Crystal record: PdAu6Al (I4/mmm)

PdAu6Al was derived from PdAu6Ga (I4/mmm) by replacing Ga by Al.

r2SCAN: meta-GGA DFT, gave the structure
PBEsol: plane-wave DFT, relaxed for itself
PET-OMat-S: machine-learned potential, relaxed for itself

Computing times, on virtual CPUs of a shared AMD EPYC server
Method | k-points | One run
r2SCAN | 9×9×9 | 86 s on 1 CPU
PBEsol | 9×9×9 | 55 s on 1 CPU
r2SCAN+D3(BJ)-ATM | 9×9×9 | 46 s on 1 CPU
HISS+SOC | 7×7×7 | 3.7 min on 16 CPUs
PET-OMat-S | n/a | under 1 s on 1 CPU
One run is the wall time to compute the 8-atom cell from scratch, at fixed geometry with those k-points, plus any analysis of its bands, orbitals and charges, which differs between methods.

A machine-learned potential finds that this structure, once disturbed, distorts and gains at least 5 meV per atom. The density of states is a broadened average over interpolated bands, and can be 20% or more from the value at the Fermi level itself.

The crystal is tetragonal (I4/mmm). Its primitive cell in fractional coordinates:
a, b, c = 4.016, 4.016, 8.787 Å; α, β, γ = 103.21°, 76.79°, 90°
Al 0.5 0.5 0
Pd 0 0 0
Au 0.2451 0.7549 0.5097
Au 0.7549 0.2451 0.4903
Au 0.6176 0.8824 0.7648
Au 0.3824 0.1176 0.2352
Au 0.1176 0.3824 0.7648
Au 0.8824 0.6176 0.2352

At 0 K, PBEsol finds no imaginary vibration at the zone centre, though PET-OMat-S finds it unstable, with imaginary vibration in a supercell of 32 atoms (down to 33i cm⁻¹).

Property | r2SCAN | PBEsol | PET-OMat-S
Formation energy (eV/atom) | −0.208 | −0.224 | −0.217
Volume per atom (Å³) | 16.76 | 16.34 | 17.16
Bulk modulus (GPa) | 155 | 172 | 133
Density of states at E_F (states/eV per atom) | 0.28 | 0.30 | n/a
Shear modulus (GPa) | 30 | 35 | 16
Debye temperature from elasticity (K) | 178 | 191 | 131
Highest phonon at Γ (cm⁻¹) | n/a | 221 | 194

It has no band gap in r2SCAN. It has none in HISS+SOC either.